Relaxed structures: VPtTe4

A uniaxial stress strained VPtTe4 along [100]. Positive strain is tensile. Indices refer to the conventional cell of the ordered crystal (P2/m). On the hexagonal axes of the simpler crystal in which V and Pt aren't told apart, [100] is of the type <0001>. The atoms and the rest of the lattice relaxed, so that the only stress is the imposed one.

VPtTe4 (P2/m), -0.8% uniaxial strain along [100], spin-polarized, relaxed in PBE+D3(BJ) (GPAW):
{"group": "P2/m", "cell": {"a": 5.579, "b": 3.839, "c": 6.857, "beta": 90.8}, "sites": [["Pt", "1f", 0, 0.5, 0.5], ["Te", "2m", 0.2603, 0, 0.3327], ["Te", "2n", 0.2744, 0.5, 0.8344], ["V", "1a", 0, 0, 0]]}

VPtTe4 (P2/m), -1.6% uniaxial strain along [100], spin-polarized, relaxed in PBE+D3(BJ) (GPAW):
{"group": "P2/m", "cell": {"a": 5.534, "b": 3.848, "c": 6.875, "beta": 90.76}, "sites": [["Pt", "1f", 0, 0.5, 0.5], ["Te", "2m", 0.2609, 0, 0.3326], ["Te", "2n", 0.275, 0.5, 0.834], ["V", "1a", 0, 0, 0]]}

VPtTe4 (P2/m), -2.4% uniaxial strain along [100], spin-polarized, relaxed in PBE+D3(BJ) (GPAW):
{"group": "P2/m", "cell": {"a": 5.489, "b": 3.855, "c": 6.895, "beta": 90.75}, "sites": [["Pt", "1f", 0, 0.5, 0.5], ["Te", "2m", 0.2614, 0, 0.3326], ["Te", "2n", 0.2755, 0.5, 0.8337], ["V", "1a", 0, 0, 0]]}

VPtTe4 (P2/m), -2.4% uniaxial strain along [100], other dimensions held, spin-polarized, relaxed in PBE+D3(BJ) (GPAW):
{"group": "P2/m", "cell": {"a": 5.489, "b": 3.829, "c": 6.843, "beta": 90.86}, "sites": [["Pt", "1f", 0, 0.5, 0.5], ["Te", "2m", 0.2634, 0, 0.3325], ["Te", "2n", 0.2773, 0.5, 0.8348], ["V", "1a", 0, 0, 0]]}
